Relaxed structures: TiSi2O6

In TiSi2O6, every Ti atom was replaced by Ge, Zr or Hf. Each began in the structure of TiSi2O6, and the atoms and the lattice relaxed within its symmetry.

GeSi2O6 (C2/c), held on the lattice of TiSi2O6, relaxed in PBE (VASP):
{"group": "C2/c", "cell": {"a": 9.749, "b": 8.827, "c": 5.37, "beta": 110.0}, "sites": [["Ge", "4e", 0, 0.1097, 0.25], ["O", "8f", 0.112, 0.0712, 0.6181], ["O", "8f", 0.1396, 0.2395, 0.2181], ["O", "8f", 0.1483, 0.4997, 0.9829], ["Si", "8f", 0.2023, 0.4122, 0.2665]]}
